Relaxed structures: Na3BiSe4

In Na3BiSe4, one Bi atom in 4 was replaced by Ge or Sb. All runs used one cell of 32 atoms, in which the atoms and the lattice relaxed.

Na3BiSe4 (I-43m), relaxed in r2SCAN (VASP):
{"group": "I-43m", "cell": {"a": 7.528}, "sites": [["Bi", "2a", 0, 0, 0], ["Na", "6b", 0, 0, 0.5], ["Se", "8c", 0.1991, 0.1991, 0.8009]]}

Na3BiSe4 (I-43m), relaxed in LDA (CP2K):
{"group": "I-43m", "cell": {"a": 7.351}, "sites": [["Bi", "2a", 0, 0, 0], ["Na", "6b", 0, 0, 0.5], ["Se", "8c", 0.2039, 0.2039, 0.7961]]}

Ge substituting for Bi in Na3BiSe4 (I-43m), 1 in 4, relaxed in r2SCAN (VASP):
{"group": "F-43m", "cell": {"a": 14.922}, "sites": [["Bi", "4b", 0, 0, 0.5], ["Bi", "4c", 0.25, 0.25, 0.25], ["Bi", "4d", 0.25, 0.25, 0.75], ["Ge", "4a", 0, 0, 0], ["Na", "24f", 0, 0, 0.2451], ["Na", "24g", 0.0006, 0.25, 0.75], ["Se", "16e", 0.0917, 0.0917, 0.9083], ["Se", "16e", 0.1005, 0.1005, 0.3995], ["Se", "16e", 0.1492, 0.1492, 0.1492], ["Se", "16e", 0.1496, 0.1496, 0.6496]]}

Ge substituting for Bi in Na3BiSe4 (I-43m), 1 in 4, relaxed in PBEsol (GPAW):
{"group": "F-43m", "cell": {"a": 14.746}, "sites": [["Bi", "4b", 0, 0, 0.5], ["Bi", "4c", 0.25, 0.25, 0.25], ["Bi", "4d", 0.25, 0.25, 0.75], ["Ge", "4a", 0, 0, 0], ["Na", "24f", 0, 0, 0.2461], ["Na", "24g", 0.0008, 0.25, 0.75], ["Se", "16e", 0.0931, 0.0931, 0.9069], ["Se", "16e", 0.1021, 0.1021, 0.3979], ["Se", "16e", 0.1476, 0.1476, 0.1476], ["Se", "16e", 0.148, 0.148, 0.648]]}

Ge substituting for Bi in Na3BiSe4 (I-43m), 1 in 4, relaxed in LDA (CP2K):
{"group": "F-43m", "cell": {"a": 14.579}, "sites": [["Bi", "4b", 0, 0, 0.5], ["Bi", "4c", 0.25, 0.25, 0.25], ["Bi", "4d", 0.25, 0.25, 0.75], ["Ge", "4a", 0, 0, 0], ["Na", "24f", 0, 0, 0.246], ["Na", "24g", 0.0004, 0.25, 0.75], ["Se", "16e", 0.0933, 0.0933, 0.9067], ["Se", "16e", 0.1031, 0.1031, 0.3969], ["Se", "16e", 0.1467, 0.1467, 0.1467], ["Se", "16e", 0.1472, 0.1472, 0.6472]]}

Sb substituting for Bi in Na3BiSe4 (I-43m), 1 in 4, relaxed in r2SCAN (VASP):
{"group": "F-43m", "cell": {"a": 15.041}, "sites": [["Bi", "4b", 0, 0, 0.5], ["Bi", "4c", 0.25, 0.25, 0.25], ["Bi", "4d", 0.25, 0.25, 0.75], ["Na", "24f", 0, 0, 0.2483], ["Na", "24g", 0.0016, 0.25, 0.25], ["Sb", "4a", 0, 0, 0], ["Se", "16e", 0.0958, 0.0958, 0.9042], ["Se", "16e", 0.0995, 0.0995, 0.4005], ["Se", "16e", 0.1505, 0.1505, 0.1505], ["Se", "16e", 0.1505, 0.1505, 0.6505]]}

Sb substituting for Bi in Na3BiSe4 (I-43m), 1 in 4, relaxed in PBEsol (GPAW):
{"group": "F-43m", "cell": {"a": 14.858}, "sites": [["Bi", "4b", 0, 0, 0.5], ["Bi", "4c", 0.25, 0.25, 0.25], ["Bi", "4d", 0.25, 0.25, 0.75], ["Na", "24f", 0, 0, 0.2498], ["Na", "24g", 0.0004, 0.25, 0.25], ["Sb", "4a", 0, 0, 0], ["Se", "16e", 0.0972, 0.0972, 0.9028], ["Se", "16e", 0.1011, 0.1011, 0.3989], ["Se", "16e", 0.1489, 0.1489, 0.1489], ["Se", "16e", 0.1489, 0.1489, 0.6489]]}

Sb substituting for Bi in Na3BiSe4 (I-43m), 1 in 4, relaxed in LDA (CP2K):
{"group": "F-43m", "cell": {"a": 14.69}, "sites": [["Bi", "4b", 0, 0, 0.5], ["Bi", "4c", 0.25, 0.25, 0.25], ["Bi", "4d", 0.25, 0.25, 0.75], ["Na", "24f", 0, 0, 0.2499], ["Na", "24g", 0.0001, 0.25, 0.25], ["Sb", "4a", 0, 0, 0], ["Se", "16e", 0.0982, 0.0982, 0.9018], ["Se", "16e", 0.102, 0.102, 0.398], ["Se", "16e", 0.1481, 0.1481, 0.6481], ["Se", "16e", 0.1481, 0.1481, 0.1481]]}
